Tetragonal VAg8 from first principles

VAg8 was derived from VPt8 (I4/mmm) by replacing Pt by Ag.

r2SCAN: meta-GGA DFT (VASP), gave the structure
PBEsol: plane-wave DFT (VASP), relaxed for itself
PET-OMat-S: machine-learned potential, relaxed for itself

Computing times, on virtual CPUs of a shared Intel Xeon server
Method | k-points | One run
r2SCAN (VASP) | 9×9×9 | not given
PBEsol (VASP) | 9×9×9 | not given
rSCAN (VASP) | 9×9×9 | not given
TASK (VASP) | 9×9×9 | not given
PET-OMat-S | n/a | under 1 s on 1 CPU
PBEsol+DMFT (w2dynamics) | 10×10×10 | 9.8 min on 8 CPUs
One run is the wall time to compute the 9-atom cell from scratch, at fixed geometry with those k-points, plus any analysis of its bands, orbitals and charges, which differs between methods. DMFT's k-points and times are for primitive cells, which can have fewer atoms, and one run covers its bands and all the iterations of its loop.

Optical values are for the mean permittivity over polarisations, from direct transitions, broadened by 0.1 eV or more, and lack excitons, local fields and phonons. They have a k-mesh of their own (12×12×12), which can leave them a few per cent off. Free electrons have Gaussian fillings of 0.2 eV here, and an assumed damping of 0.1 eV. In tests on known metals, the reflectance of orange or red light was typically 5 points off, but up to 30 in coloured ones such as copper and gold. In tests on known crystals, the index and extinction at 193 nm were typically 0.1 off, and at times 0.6. The spins were started parallel, and another order may lie lower.

The crystal is tetragonal (I4/mmm). Its primitive cell in extended XYZ format, in Å:
9
Lattice="-4.3491 4.3491 2.056 4.3491 -4.3491 2.056 4.3491 4.3491 -2.056" pbc="T T T"
V 0 0 0
Ag 2.906 2.906 0
Ag 1.443 1.443 2.056
Ag 1.443 -1.443 2.056
Ag -1.443 1.443 2.056
Ag 2.891 0 0
Ag 5.808 0 0
Ag 0 2.891 0
Ag 0 5.808 0

Formation energy (eV/atom): r2SCAN gives 0.120, PBEsol gives 0.161, PET-OMat-S gives 0.140
Spin moment per atom (μB): r2SCAN gives 0.40, PBEsol gives 0.37
Volume per atom (Å³): r2SCAN gives 17.28, PBEsol gives 16.55, PET-OMat-S gives 17.68
Reflectance at 589 nm (%): r2SCAN gives 75.2, PBEsol gives 75.0
Refractive index at 589 nm: r2SCAN gives 1.46, PBEsol gives 1.54
Extinction coefficient at 193 nm: r2SCAN gives 1.45, PBEsol gives 1.55

It has no band gap in r2SCAN, and the states at the Fermi level are mainly V d and Ag d. Dynamical mean-field theory (PBEsol+DMFT in w2dynamics; U = 4.9 eV and J = 0.64 eV on V d) describes the paramagnet at 600 K. Such results depend on U and J. The paramagnet is a metal whose carriers scatter strongly off the large moments of V, so no mass enhancement is given. It has unscreened d moments of up to 3.5 μB.

At 0 K, PET-OMat-S finds no imaginary vibration in a supercell of 72 atoms. In r2SCAN it is unstable against its elements.